Relaxed structures: ZnSnO3

In ZnSnO3, one Zn atom in 8 was replaced by Sc or Ta. All runs used one cell of 40 atoms, in which the atoms and the lattice relaxed.

Sc substituting for Zn in ZnSnO3 (R3c), 1 in 8, relaxed in r2SCAN (VASP):
{"group": "R3", "cell": {"a": 10.629, "c": 14.153}, "sites": [["O", "9b", 0.0159, 0.8363, 0.7137], ["O", "9b", 0.0166, 0.6789, 0.2126], ["O", "9b", 0.0171, 0.1788, 0.213], ["O", "9b", 0.0199, 0.3386, 0.7145], ["O", "9b", 0.1524, 0.008, 0.8818], ["O", "9b", 0.1545, 0.1482, 0.3799], ["O", "9b", 0.1597, 0.6766, 0.7119], ["O", "9b", 0.1632, 0.4833, 0.2137], ["Sc", "3a", 0, 0, 0.9919], ["Sn", "3a", 0, 0, 0.2823], ["Sn", "3a", 0, 0, 0.777], ["Sn", "9b", 0.0053, 0.5038, 0.282], ["Sn", "9b", 0.167, 0.3347, 0.117], ["Zn", "3a", 0, 0, 0.4965], ["Zn", "9b", 0.0016, 0.4998, 0.5011], ["Zn", "9b", 0.0028, 0.5, 0.0009]]}

Sc substituting for Zn in ZnSnO3 (R3c), 1 in 8, relaxed in PBEsol (VASP):
{"group": "R3", "cell": {"a": 10.636, "c": 14.13}, "sites": [["O", "9b", 0.0156, 0.8346, 0.7143], ["O", "9b", 0.0161, 0.6804, 0.2132], ["O", "9b", 0.0166, 0.1798, 0.2136], ["O", "9b", 0.02, 0.3373, 0.715], ["O", "9b", 0.1515, 0.0074, 0.8819], ["O", "9b", 0.1533, 0.1485, 0.3806], ["O", "9b", 0.1611, 0.6771, 0.7118], ["O", "9b", 0.1645, 0.4834, 0.2143], ["Sc", "3a", 0, 0, 0.9917], ["Sn", "3a", 0, 0, 0.2818], ["Sn", "3a", 0, 0, 0.7761], ["Sn", "9b", 0.0052, 0.504, 0.2813], ["Sn", "9b", 0.1669, 0.3345, 0.1163], ["Zn", "3a", 0, 0, 0.4964], ["Zn", "9b", 0.0025, 0.4998, 0.5006], ["Zn", "9b", 0.003, 0.4998, 0]]}

Ta substituting for Zn in ZnSnO3 (R3c), 1 in 8, relaxed in r2SCAN (VASP):
{"group": "R3", "cell": {"a": 10.711, "c": 14.256}, "sites": [["O", "9b", 0.0053, 0.8424, 0.0411], ["O", "9b", 0.0114, 0.1791, 0.213], ["O", "9b", 0.0175, 0.3334, 0.7156], ["O", "9b", 0.0198, 0.6853, 0.2141], ["O", "9b", 0.0219, 0.8023, 0.7202], ["O", "9b", 0.1557, 0.0145, 0.8867], ["O", "9b", 0.156, 0.1413, 0.3806], ["O", "9b", 0.1655, 0.4875, 0.2153], ["Sn", "3a", 0, 0, 0.2792], ["Sn", "3a", 0, 0, 0.7444], ["Sn", "9b", 0.0083, 0.5067, 0.2814], ["Sn", "9b", 0.1618, 0.3339, 0.1195], ["Ta", "3a", 0, 0, 0.9791], ["Zn", "3a", 0, 0, 0.4911], ["Zn", "9b", 0.0104, 0.506, 0.5015], ["Zn", "9b", 0.011, 0.5072, 0.0047]]}

Ta substituting for Zn in ZnSnO3 (R3c), 1 in 8, relaxed in PBEsol (VASP):
{"group": "R3", "cell": {"a": 10.708, "c": 14.254}, "sites": [["O", "9b", 0.0006, 0.352, 0.3834], ["O", "9b", 0.0008, 0.6488, 0.8806], ["O", "9b", 0.0042, 0.8421, 0.0417], ["O", "9b", 0.0117, 0.1809, 0.2141], ["O", "9b", 0.021, 0.8031, 0.7193], ["O", "9b", 0.1546, 0.1421, 0.3814], ["O", "9b", 0.1549, 0.0138, 0.8867], ["O", "9b", 0.1677, 0.4873, 0.2167], ["Sn", "3a", 0, 0, 0.2789], ["Sn", "3a", 0, 0, 0.7448], ["Sn", "9b", 0.0085, 0.5068, 0.2807], ["Sn", "9b", 0.1624, 0.334, 0.1189], ["Ta", "3a", 0, 0, 0.9791], ["Zn", "3a", 0, 0, 0.4906], ["Zn", "9b", 0.0106, 0.5061, 0.0028], ["Zn", "9b", 0.011, 0.505, 0.5006]]}
